Relaxed structures: Ta5Ru6Ni

Films of Ta5Ru6Ni with (001) faces were cut to different thicknesses. Each has the bulk's composition, and bare surfaces. Indices refer to the conventional cell of the ordered crystal (Immm). On the cubic axes of the simpler crystal in which Ni and Ta aren't told apart, (001) is of the type {110}. The in-plane lattice was held at the bulk's, and all atoms relaxed.

Ta5Ru6Ni (Immm), relaxed in PBEsol:
{"group": "Immm", "cell": {"a": 4.263, "b": 6.608, "c": 12.763}, "sites": [["Ni", "2d", 0, 0.5, 0], ["Ru", "4h", 0, 0.2697, 0.5], ["Ru", "8l", 0, 0.2396, 0.1674], ["Ta", "2a", 0, 0, 0], ["Ta", "4i", 0, 0, 0.3541], ["Ta", "4j", 0, 0.5, 0.3241]]}

The (001) surface of Ta5Ru6Ni (Immm), 6.4 Å film, relaxed in r2SCAN:
12
Lattice="6.6166 0 0 0 4.2923 0 0 0 17.4903" pbc="T T F"
Ta 3.308 0 6.473
Ru 1.705 2.146 6.708
Ru 4.911 2.146 6.708
Ta 0 0 6.892
Ru 1.807 0 8.745
Ru 4.81 0 8.745
Ni 0 2.146 8.745
Ta 3.308 2.146 8.745
Ta 0 0 10.599
Ru 1.705 2.146 10.782
Ru 4.911 2.146 10.782
Ta 3.308 0 11.017

The (001) surface of Ta5Ru6Ni (Immm), 6.4 Å film, relaxed in PBEsol:
12
Lattice="6.6077 0 0 0 4.2634 0 0 0 17.4903" pbc="T T F"
Ta 3.304 0 6.49
Ru 1.7 2.132 6.722
Ru 4.908 2.132 6.722
Ta 0 0 6.904
Ru 1.804 0 8.745
Ru 4.804 0 8.745
Ni 0 2.132 8.745
Ta 3.304 2.132 8.745
Ta 0 0 10.586
Ru 1.7 2.132 10.769
Ru 4.908 2.132 10.769
Ta 3.304 0 11

The (001) surface of Ta5Ru6Ni (Immm), 12.8 Å film, relaxed in r2SCAN:
24
Lattice="6.6166 0 0 0 4.2923 0 0 0 23.8716" pbc="T T F"
Ta 3.308 0 6.388
Ru 1.713 2.146 6.695
Ru 4.904 2.146 6.695
Ta 0 0 6.915
Ta 3.308 2.146 8.642
Ru 1.806 0 8.75
Ru 4.811 0 8.75
Ni 0 2.146 8.775
Ta 0 0 10.608
Ru 1.727 2.146 10.889
Ru 4.889 2.146 10.889
Ta 3.308 0 10.966
Ta 0 2.146 12.906
Ru 1.581 0 12.983
Ru 5.036 0 12.983
Ta 3.308 2.146 13.264
Ni 3.308 0 15.096
Ru 1.502 2.146 15.122
Ru 5.114 2.146 15.122
Ta 0 0 15.229
Ta 3.308 2.146 16.956
Ru 1.596 0 17.176
Ru 5.021 0 17.176
Ta 0 2.146 17.484

The (001) surface of Ta5Ru6Ni (Immm), 12.8 Å film, relaxed in PBEsol:
24
Lattice="6.6077 0 0 0 4.2634 0 0 0 23.8716" pbc="T T F"
Ta 3.304 0 6.432
Ru 1.706 2.132 6.73
Ru 4.902 2.132 6.73
Ta 0 0 6.949
Ta 3.304 2.132 8.668
Ru 1.803 0 8.769
Ru 4.805 0 8.769
Ni 0 2.132 8.801
Ta 0 0 10.614
Ru 1.724 2.132 10.891
Ru 4.884 2.132 10.891
Ta 3.304 0 10.979
Ta 0 2.132 12.893
Ru 1.58 0 12.981
Ru 5.028 0 12.981
Ta 3.304 2.132 13.257
Ni 3.304 0 15.071
Ru 1.501 2.132 15.103
Ru 5.107 2.132 15.103
Ta 0 0 15.203
Ta 3.304 2.132 16.923
Ru 1.598 0 17.142
Ru 5.01 0 17.142
Ta 0 2.132 17.439

The (001) surface of Ta5Ru6Ni (Immm), 19.1 Å film, relaxed in r2SCAN:
36
Lattice="6.6166 0 0 0 4.2923 0 0 0 30.2529" pbc="T T F"
Ta 3.308 0 6.358
Ru 1.706 2.146 6.675
Ru 4.911 2.146 6.675
Ta 0 0 6.888
Ta 3.308 2.146 8.607
Ru 1.806 0 8.731
Ru 4.81 0 8.731
Ni 0 2.146 8.776
Ta 0 0 10.577
Ta 3.308 0 10.926
Ru 1.738 2.146 10.873
Ru 4.879 2.146 10.873
Ta 0 2.146 12.849
Ru 1.584 0 12.972
Ru 5.033 0 12.972
Ta 3.308 2.146 13.256
Ta 0 0 15.126
Ni 3.308 0 15.126
Ru 1.512 2.146 15.126
Ru 5.105 2.146 15.126
Ta 3.308 2.146 16.996
Ru 1.584 0 17.281
Ru 5.033 0 17.281
Ta 0 2.146 17.404
Ta 3.308 0 19.326
Ru 1.738 2.146 19.38
Ru 4.879 2.146 19.38
Ta 0 0 19.676
Ru 1.806 0 21.522
Ru 4.81 0 21.522
Ni 0 2.146 21.477
Ta 3.308 2.146 21.646
Ta 0 0 23.365
Ru 1.706 2.146 23.578
Ru 4.911 2.146 23.578
Ta 3.308 0 23.895

The (001) surface of Ta5Ru6Ni (Immm), 19.1 Å film, relaxed in PBEsol:
36
Lattice="6.6077 0 0 0 4.2634 0 0 0 30.2529" pbc="T T F"
Ta 3.304 0 6.429
Ru 1.702 2.132 6.734
Ru 4.906 2.132 6.734
Ta 0 0 6.945
Ta 3.304 2.132 8.661
Ru 1.802 0 8.771
Ru 4.805 0 8.771
Ni 0 2.132 8.815
Ta 0 0 10.611
Ru 1.731 2.132 10.895
Ru 4.877 2.132 10.895
Ta 3.304 0 10.967
Ta 0 2.132 12.865
Ru 1.587 0 12.99
Ru 5.021 0 12.99
Ta 3.304 2.132 13.269
Ta 0 0 15.126
Ni 3.304 0 15.126
Ru 1.514 2.132 15.126
Ru 5.093 2.132 15.126
Ta 3.304 2.132 16.984
Ru 1.587 0 17.262
Ru 5.021 0 17.262
Ta 0 2.132 17.388
Ta 3.304 0 19.286
Ru 1.731 2.132 19.358
Ru 4.877 2.132 19.358
Ta 0 0 19.641
Ni 0 2.132 21.438
Ru 1.802 0 21.482
Ru 4.805 0 21.482
Ta 3.304 2.132 21.592
Ta 0 0 23.308
Ru 1.702 2.132 23.519
Ru 4.906 2.132 23.519
Ta 3.304 0 23.824
